Crystal record: Hf2TaS5Te (P3m1)

The starting structure is that of HfS2 (P-3m1), with 1/3 of the Hf replaced by Ta and 1/6 of the S replaced by Te in one ordered arrangement.

r2SCAN+D3(BJ): meta-GGA DFT (our DFT code), gave the structure
rVV10: plane-wave DFT (our DFT code), relaxed for itself

Computing times, on virtual CPUs of a shared Intel Xeon server
Method | k-points | One run
r2SCAN+D3(BJ) (our DFT code) | 10×10×2 | 2 min on 1 CPU
r2SCAN+D3(BJ) (VASP) | 10×10×2 | not given
rVV10 (our DFT code) | 10×10×2 | 64 s on 1 CPU
r2SCAN (our DFT code) | 10×10×2 | 72 s on 1 CPU
rMS-RPBEl (VASP) | 10×10×2 | not given
HSE06+D3(BJ) (our DFT code) | 10×10×2 | 3.4 min on 6 CPUs
One run is the wall time to compute the 9-atom cell from scratch, at fixed geometry with those k-points, plus any analysis of its bands, orbitals and charges, which differs between methods.

The formation energy's elemental references include the S8 molecule. The density of states is a broadened average over interpolated bands, and can be 20% or more from the value at the Fermi level itself.

{"space_group": "P3m1 (No. 156)", "abc_angstrom": [3.579, 3.579, 18.222], "angles": [90, 90, 120], "sites": [["S", "1c", 0.6667, 0.3333, 0.2497], ["S", "1b", 0.3333, 0.6667, 0.088], ["S", "1c", 0.6667, 0.3333, 0.5732], ["S", "1b", 0.3333, 0.6667, 0.4099], ["S", "1c", 0.6667, 0.3333, 0.9317], ["Te", "1b", 0.3333, 0.6667, 0.7583], ["Hf", "1a", 0, 0, 0.3296], ["Hf", "1a", 0, 0, 0.6496], ["Ta", "1a", 0, 0, 0.01]]}

Method | Formation energy (eV/atom) | Volume per atom (Å³) | Density of states at E_F (states/eV per atom)
r2SCAN+D3(BJ) | −1.471 | 22.46 | 0.35
rVV10 | −1.305 | 22.99 | 0.39

It has no band gap in r2SCAN+D3(BJ), and the states at the Fermi level are mainly Ta d and Hf d. It has none in HSE06+D3(BJ) either.